Relaxed structures: GaAl3As4

In GaAl3As4, every As atom was replaced by N or Sb. Each began in the structure of GaAl3As4, and the atoms and the lattice relaxed within its symmetry.

GaAl3As4 (R3m), relaxed in r2SCAN (our DFT code):
{"group": "R3m", "cell": {"a": 4.014, "c": 39.314}, "sites": [["Al", "3a", 0, 0, 0.2499], ["Al", "3a", 0, 0, 0.75], ["Al", "3a", 0, 0, 0], ["As", "3a", 0, 0, 0.0625], ["As", "3a", 0, 0, 0.3125], ["As", "3a", 0, 0, 0.5626], ["As", "3a", 0, 0, 0.8125], ["Ga", "3a", 0, 0, 0.5001]]}

GaAl3As4 (R3m), relaxed in OFR2 (VASP):
{"group": "R3m", "cell": {"a": 4.001, "c": 39.205}, "sites": [["Al", "3a", 0, 0, 0.2499], ["Al", "3a", 0, 0, 0.7502], ["Al", "3a", 0, 0, 0], ["As", "3a", 0, 0, 0.1874], ["As", "3a", 0, 0, 0.4376], ["As", "3a", 0, 0, 0.6876], ["As", "3a", 0, 0, 0.9374], ["Ga", "3a", 0, 0, 0.4999]]}

GaAl3Sb4 (R3m), relaxed in r2SCAN (our DFT code):
{"group": "R3m", "cell": {"a": 4.362, "c": 42.71}, "sites": [["Al", "3a", 0, 0, 0], ["Al", "3a", 0, 0, 0.2498], ["Al", "3a", 0, 0, 0.7503], ["Ga", "3a", 0, 0, 0.4999], ["Sb", "3a", 0, 0, 0.1872], ["Sb", "3a", 0, 0, 0.4377], ["Sb", "3a", 0, 0, 0.6876], ["Sb", "3a", 0, 0, 0.9374]]}

GaAl3Sb4 (R3m), relaxed in OFR2 (VASP):
{"group": "R3m", "cell": {"a": 4.34, "c": 42.488}, "sites": [["Al", "3a", 0, 0, 0.2496], ["Al", "3a", 0, 0, 0.7503], ["Al", "3a", 0, 0, 0], ["Ga", "3a", 0, 0, 0.5001], ["Sb", "3a", 0, 0, 0.0627], ["Sb", "3a", 0, 0, 0.3123], ["Sb", "3a", 0, 0, 0.5621], ["Sb", "3a", 0, 0, 0.8129]]}
